Relaxed structures: LaTiNO2

In LaTiNO2, one La atom in 6 was replaced by Y or Zr. All runs used one cell of 30 atoms, in which the atoms and the lattice relaxed.

Y substituting for La in LaTiNO2 (I212121), 1 in 6, relaxed in r2SCAN (VASP):
30
Lattice="0 -5.6099 0 0.0121 0 7.7638 -8.4081 -2.8049 -3.8949" pbc="T T T"
N -5.607 -4.184 -2.24
Ti -6.907 -2.844 -1.95
Ti -4.34 -5.654 -1.919
N -5.642 -6.983 -1.585
O -8.321 -6.871 -1.516
Y -7.002 -5.717 -0.011
La -1.465 -5.67 -0.038
O -4.167 -5.181 -0.013
O -7.002 -3.364 -0.011
O -1.318 -3.224 0.004
La -4.253 -2.782 0.016
O -5.682 -6.871 1.494
N -8.362 -6.983 1.564
O -0.063 -1.272 1.6
N -2.866 -1.447 1.667
Ti -4.106 -5.66 1.933
Ti -1.489 -2.855 1.94
Ti -7.096 -2.844 1.929
N -2.729 -4.252 2.206
N -8.397 -4.184 2.219
O -5.532 -4.077 2.274
O -4.277 -6.029 3.869
La -6.996 -5.567 3.871
La -1.342 -5.587 3.857
La -4.13 -2.865 3.911
O -6.996 -2.352 3.871
O -1.428 -2.376 3.886
O -2.752 -4.242 5.491
Ti -1.255 -2.849 5.792
O -2.831 -1.437 6.146

Y substituting for La in LaTiNO2 (I212121), 1 in 6, relaxed in PBEsol (VASP):
30
Lattice="0 -5.5795 0 0.011 0 7.7055 -8.352 -2.7898 -3.8647" pbc="T T T"
N -5.56 -4.155 -2.227
Ti -4.308 -5.616 -1.907
Ti -6.864 -2.819 -1.936
N -5.611 -6.941 -1.568
O -8.269 -6.842 -1.486
Y -6.955 -5.685 -0.01
La -1.465 -5.638 -0.041
O -4.133 -5.145 -0.013
O -6.955 -3.356 -0.01
O -1.303 -3.22 0.004
La -4.233 -2.762 0.021
N -8.3 -6.941 1.548
O -5.642 -6.842 1.466
O -0.062 -1.273 1.57
N -2.843 -1.438 1.652
Ti -4.082 -5.624 1.923
Ti -7.047 -2.819 1.916
Ti -1.477 -2.834 1.921
N -2.716 -4.228 2.193
O -5.497 -4.063 2.274
O -4.255 -6.009 3.841
La -1.326 -5.552 3.824
La -6.95 -5.527 3.843
O -6.95 -2.329 3.843
La -4.094 -2.849 3.886
O -1.426 -2.356 3.857
O -2.725 -4.242 5.434
Ti -1.251 -2.826 5.751
O -2.823 -1.452 6.116
N 0.001 -1.366 6.072

Zr substituting for La in LaTiNO2 (I212121), 1 in 6, relaxed in r2SCAN (VASP):
30
Lattice="0 -5.569 0 0.0044 0 7.7622 -8.4354 -2.7845 -3.886" pbc="T T T"
N -5.563 -4.086 -2.251
Ti -6.926 -2.821 -1.953
Ti -4.346 -5.577 -1.917
N -5.761 -6.857 -1.442
O -8.306 -6.772 -1.398
Zr -7.028 -5.797 -0.004
La -1.548 -5.622 -0.035
O -4.134 -5.149 -0.014
O -7.028 -3.575 -0.004
O -1.247 -3.215 0.002
La -4.308 -2.762 0.03
N -8.295 -6.857 1.433
O -5.749 -6.772 1.39
O -0.076 -1.231 1.593
N -2.908 -1.473 1.681
Ti -4.119 -5.569 1.947
Ti -7.13 -2.821 1.945
Ti -1.501 -2.785 1.931
N -2.712 -4.257 2.197
O -5.544 -4.016 2.285
La -1.312 -5.547 3.848
O -7.025 -7.872 3.877
O -4.373 -6 3.876
La -7.025 -5.485 3.877
La -4.072 -2.837 3.913
O -1.486 -2.364 3.892
O -2.692 -4.331 5.52
Ti -1.274 -2.792 5.795
O -2.923 -1.547 6.12
N -0.057 -1.301 6.129

Zr substituting for La in LaTiNO2 (I212121), 1 in 6, relaxed in PBEsol (VASP):
30
Lattice="0 -5.5369 0 0.0054 0 7.7001 -8.3809 -2.7685 -3.856" pbc="T T T"
N -5.526 -4.062 -2.235
Ti -4.317 -5.546 -1.905
Ti -6.884 -2.796 -1.94
N -5.721 -6.819 -1.431
O -8.252 -6.736 -1.382
Zr -6.982 -5.754 -0.005
La -1.548 -5.591 -0.039
O -4.107 -5.117 -0.013
O -6.982 -3.551 -0.005
O -1.233 -3.205 0.001
La -4.287 -2.746 0.034
N -8.243 -6.819 1.421
O -5.712 -6.736 1.372
O -0.078 -1.226 1.569
N -2.889 -1.467 1.667
Ti -4.096 -5.534 1.936
Ti -7.08 -2.796 1.93
Ti -1.486 -2.765 1.91
N -2.694 -4.235 2.179
O -5.504 -3.994 2.277
O -6.979 -7.822 3.845
O -4.349 -5.973 3.845
La -1.295 -5.514 3.813
La -6.979 -5.444 3.845
La -4.035 -2.822 3.885
O -1.476 -2.348 3.859
O -2.671 -4.314 5.466
Ti -1.266 -2.778 5.751
O -2.906 -1.545 6.08
N -0.057 -1.294 6.081
